Relaxed structures: Pd2Au8Al

One point defect at a time was put into Pd2Au8Al: Pd vacancy; Au vacancy (site 1 of 4); Au vacancy (site 4 of 4). The perfect cell has 33 atoms. Its lattice was held, and the atoms relaxed.

Pd2Au8Al (P-1), relaxed in r2SCAN:
{"group": "P-1", "cell": {"a": 4.126, "b": 6.419, "c": 7.523, "alpha": 105.85, "beta": 105.92, "gamma": 90.0}, "sites": [["Al", "1a", 0, 0, 0], ["Au", "2i", 0.0922, 0.4414, 0.1846], ["Au", "2i", 0.1784, 0.9092, 0.3564], ["Au", "2i", 0.3617, 0.8173, 0.7237], ["Au", "2i", 0.455, 0.2679, 0.9111], ["Pd", "2i", 0.2752, 0.3641, 0.5504]]}

Pd2Au8Al (P-1), relaxed in PBEsol:
{"group": "P-1", "cell": {"a": 4.077, "b": 6.368, "c": 7.471, "alpha": 74.29, "beta": 74.17, "gamma": 90.0}, "sites": [["Al", "1a", 0, 0, 0], ["Au", "2i", 0.092, 0.444, 0.8155], ["Au", "2i", 0.1795, 0.9097, 0.6411], ["Au", "2i", 0.3628, 0.8176, 0.2745], ["Au", "2i", 0.4544, 0.269, 0.0905], ["Pd", "2i", 0.2745, 0.365, 0.451]]}

A neutral Pd vacancy in Pd2Au8Al (P-1), 33-atom cell, relaxed in r2SCAN:
32
Lattice="1.8272 -4.126 -6.1531 -5.4075 2.063 -6.1576 7.2347 6.189 0.0045" pbc="T T T"
Au -1.875 -0.028 -11.15
Au 2.538 2.052 -10.655
Pd -0.256 2.064 -10.059
Au 4.245 4.124 -9.594
Au 1.268 -0.027 -8.907
Au 1.293 4.129 -8.856
Pd -1.505 0.017 -8.387
Pd 5.748 2.053 -8.389
Au 2.972 2.074 -7.804
Au 2.964 6.19 -7.78
Au 0.134 -2.074 -7.356
Au 0.169 2.048 -7.265
Au 4.558 -0.012 -6.7
Au -2.659 2.071 -6.673
Au 4.586 4.132 -6.709
Al 1.792 0.012 -6.186
Al 1.799 4.102 -6.152
Al -5.382 2.069 -6.146
Au -0.92 -0.002 -5.597
Au 6.347 2.067 -5.591
Au -0.93 4.119 -5.598
Au 3.504 2.068 -5.03
Au 3.531 6.215 -5.003
Au 0.719 -2.066 -4.51
Au 0.64 2.068 -4.475
Pd 5.149 4.126 -3.912
Au 2.347 0.008 -3.467
Au 2.354 4.121 -3.449
Au -0.539 0.022 -2.77
Pd 3.895 2.06 -2.231
Au 1.097 2.059 -1.62
Au 5.581 4.154 -1.128

A neutral Pd vacancy in Pd2Au8Al (P-1), 33-atom cell, relaxed in PBEsol:
32
Lattice="1.8059 -4.0767 -6.1067 -5.3817 2.0384 -6.1222 7.1876 6.1151 0.0155" pbc="T T T"
Au -1.9 -0.023 -11.081
Au 2.489 2.031 -10.566
Pd -0.283 2.038 -9.984
Au 4.193 4.077 -9.504
Au 1.254 -0.026 -8.853
Au 1.28 4.08 -8.808
Pd -1.493 0.013 -8.337
Pd 5.708 2.031 -8.327
Au 2.952 2.047 -7.751
Au 2.949 6.118 -7.731
Au 0.14 -2.051 -7.291
Au 0.166 2.026 -7.215
Au 4.561 4.081 -6.652
Au 4.539 -0.011 -6.645
Au -2.635 2.046 -6.627
Al 1.776 0.004 -6.131
Al -5.36 2.046 -6.113
Al 1.785 4.062 -6.103
Au -0.941 -0.002 -5.564
Au -0.948 4.072 -5.561
Au 6.274 2.042 -5.543
Au 3.457 2.039 -4.991
Au 3.483 6.139 -4.966
Au 0.688 -2.04 -4.466
Au 0.619 2.041 -4.445
Pd 5.095 4.077 -3.87
Au 2.32 0.007 -3.412
Au 2.326 4.07 -3.402
Au -0.539 0.021 -2.763
Pd 3.885 2.037 -2.215
Au 1.109 2.033 -1.622
Au 5.556 4.103 -1.108

A neutral Au vacancy (site 1 of 4) in Pd2Au8Al (P-1), 33-atom cell, relaxed in r2SCAN:
32
Lattice="1.8272 -4.126 -6.1531 -5.4075 2.063 -6.1576 7.2347 6.189 0.0045" pbc="T T T"
Al 3.677 4.131 -12.223
Au -1.942 -0.132 -11.125
Au 2.55 2.186 -10.644
Pd -0.275 2.038 -10.086
Au 1.314 0.023 -8.875
Au 1.292 4.121 -8.899
Pd -1.487 -0.018 -8.391
Pd 5.752 2.085 -8.413
Au 2.992 2.118 -7.849
Au 2.978 6.131 -7.814
Au 0.162 -2.049 -7.267
Au 0.18 2.073 -7.279
Au 4.574 4.135 -6.752
Au 4.549 0.006 -6.727
Au -2.656 2.053 -6.736
Al 1.843 4.15 -6.196
Al 1.823 -0.041 -6.131
Au -0.923 -0.008 -5.58
Au 6.278 2.067 -5.617
Au -0.924 4.126 -5.593
Au 3.476 2.066 -5.047
Au 3.461 6.314 -4.992
Au 0.725 -2.182 -4.469
Au 0.698 2.05 -4.495
Pd -2.087 2.058 -3.888
Pd 5.142 4.154 -3.914
Au 2.352 -0.046 -3.459
Au 2.348 4.174 -3.497
Au -0.506 -0.016 -2.676
Pd 3.884 2.066 -2.257
Au 1.128 2.081 -1.628
Au 5.568 4.1 -1.115

A neutral Au vacancy (site 1 of 4) in Pd2Au8Al (P-1), 33-atom cell, relaxed in PBEsol:
32
Lattice="1.8059 -4.0767 -6.1067 -5.3817 2.0384 -6.1222 7.1876 6.1151 0.0155" pbc="T T T"
Al 3.63 4.079 -12.132
Au -1.957 -0.112 -11.058
Au 2.501 2.137 -10.558
Pd -0.298 2.022 -10.006
Au 1.294 0.019 -8.825
Au 1.28 4.075 -8.839
Pd -1.481 -0.02 -8.345
Pd 5.71 2.06 -8.347
Au 2.97 2.09 -7.791
Au 2.959 6.063 -7.762
Au 0.163 -2.029 -7.217
Au 0.176 2.045 -7.225
Au 4.529 0.006 -6.666
Au -2.636 2.026 -6.685
Au 4.549 4.084 -6.7
Al 1.805 -0.032 -6.088
Al 1.824 4.102 -6.136
Au -0.945 -0.008 -5.55
Au 6.222 2.044 -5.564
Au -0.947 4.077 -5.558
Au 3.436 2.044 -5.007
Au 3.423 6.214 -4.955
Au 0.669 2.029 -4.459
Au 0.696 -2.132 -4.434
Pd -2.099 2.033 -3.864
Pd 5.09 4.097 -3.873
Au 2.329 -0.036 -3.41
Au 2.324 4.114 -3.433
Au -0.506 -0.015 -2.686
Pd 3.875 2.04 -2.235
Au 1.133 2.05 -1.626
Au 5.544 4.06 -1.096

A neutral Au vacancy (site 4 of 4) in Pd2Au8Al (P-1), 33-atom cell, relaxed in r2SCAN:
32
Lattice="1.8272 -4.126 -6.1531 -5.4075 2.063 -6.1576 7.2347 6.189 0.0045" pbc="T T T"
Au -1.904 0.006 -11.165
Au 2.522 2.074 -10.68
Pd -0.296 2.068 -10.071
Au 4.2 4.14 -9.584
Au 1.299 -0.002 -8.899
Au 1.284 4.116 -8.874
Pd 5.764 2.064 -8.396
Pd -1.463 0.025 -8.346
Au 2.992 2.057 -7.857
Au 2.957 6.203 -7.779
Au 0.179 -2.061 -7.275
Au 0.261 2.069 -7.148
Au 4.556 -0.01 -6.72
Au -2.63 2.08 -6.709
Au 4.576 4.122 -6.705
Al 1.834 -4.107 -6.163
Al 1.819 -0.008 -6.164
Al 1.824 4.12 -6.148
Au 6.281 2.057 -5.593
Au -0.855 4.068 -5.554
Au -0.833 0.067 -5.545
Au 3.335 2.049 -5.061
Au 3.52 6.194 -5.016
Au 0.681 -2.078 -4.494
Pd -2.052 2.07 -3.919
Pd 5.107 4.111 -3.922
Au 2.293 0.04 -3.46
Au 2.289 4.066 -3.481
Au -0.516 0.011 -2.74
Pd 3.913 2.042 -2.243
Au 1.134 2.062 -1.711
Au 5.547 4.114 -1.129

A neutral Au vacancy (site 4 of 4) in Pd2Au8Al (P-1), 33-atom cell, relaxed in PBEsol:
32
Lattice="1.8059 -4.0767 -6.1067 -5.3817 2.0384 -6.1222 7.1876 6.1151 0.0155" pbc="T T T"
Au -1.921 0.004 -11.095
Au 2.476 2.046 -10.585
Pd -0.314 2.04 -9.994
Au 4.148 4.089 -9.493
Au 1.284 -0.008 -8.849
Au 1.271 4.067 -8.818
Pd -1.459 0.021 -8.303
Pd 5.719 2.039 -8.331
Au 2.963 2.027 -7.786
Au 2.939 6.131 -7.735
Au 0.173 -2.035 -7.222
Au 0.238 2.041 -7.115
Au 4.536 -0.013 -6.664
Au -2.614 2.054 -6.668
Au 4.548 4.076 -6.647
Al 1.795 -0.001 -6.111
Al 1.798 4.064 -6.094
Au -0.869 0.059 -5.517
Au 6.222 2.033 -5.543
Au -0.881 4.025 -5.523
Au 3.331 2.027 -5.012
Au 3.471 6.121 -4.98
Au 0.657 -2.049 -4.457
Pd -2.061 2.046 -3.889
Pd 5.064 4.066 -3.877
Au 2.277 0.037 -3.421
Au 2.275 4.023 -3.435
Au -0.515 0.017 -2.74
Pd 3.898 2.02 -2.222
Au 1.134 2.037 -1.702
Au 5.527 4.07 -1.107
Al 0.006 0.016 -0.011
